Al4Sb2AsP (P-42m)

This crystal was built from AlAs (F-43m) by replacing 25% of the As by P in an ordered pattern, then replacing 66.7% of the As by Sb in an ordered pattern.

How was it computed?
Structure relaxed by PBEsol in the program Quantum ESPRESSO. Also run on that structure: G0W0@PBE (VASP). Relaxed separately: the machine-learned potential PET-OMat-S+D3(BJ).

Computing times, on virtual CPUs of a shared server
Method | k-points | One run
PBEsol (Quantum ESPRESSO) | 5×5×5 | 2.8 min on 1 CPU
PBEsol0 (VASP) | 3×3×3 | not given
G0W0@PBE (VASP) | 2×2×2 | not given
PET-OMat-S+D3(BJ) | n/a | under 1 s on 1 CPU
One run is the wall time to compute the 8-atom cell from scratch, at fixed geometry with those k-points, plus any analysis of its bands, orbitals and charges, which differs between methods.

The G0W0@PBE gap is rough, as its k-mesh is coarse. The formation energy's elemental references include orthorhombic P.

Where are the atoms?
data_Al4Sb2AsP
_symmetry_space_group_name_H-M 'P-42m'
_symmetry_Int_Tables_number 111
_cell_length_a 5.856
_cell_length_b 5.856
_cell_length_c 5.869
_cell_angle_alpha 90
_cell_angle_beta 90
_cell_angle_gamma 90
loop_
_atom_site_label
_atom_site_fract_x
_atom_site_fract_y
_atom_site_fract_z
Al1 0.2451 0.7549 0.2266
P1 0 0 0
Sb1 0 0.5 0.5
As1 0.5 0.5 0

What is known of its stability?
At 0 K, PBEsol finds no imaginary vibration at the zone centre. Its PBEsol energy of mixing from Al4As3P and Al4Sb3P in the P-43m structure is +19 meV/atom.

What does the calculation predict?
Property | PBEsol | G0W0@PBE | PET-OMat-S+D3(BJ)
Band gap (eV) | 0.59 | 1.22 | n/a
Formation energy (eV/atom) | −0.266 | n/a | −0.229
Volume per atom (Å³) | 25.16 | n/a | 25.09
Bulk modulus (GPa) | 65 | n/a | 66
Harmonic-mean electron mass (m_e) | 0.164 | n/a | n/a

In PBEsol the gap is direct in this ordered cell; the valence edge is mainly Sb p. The hybrid PBEsol0 in the program VASP disagrees on the band gap, giving 1.91 eV.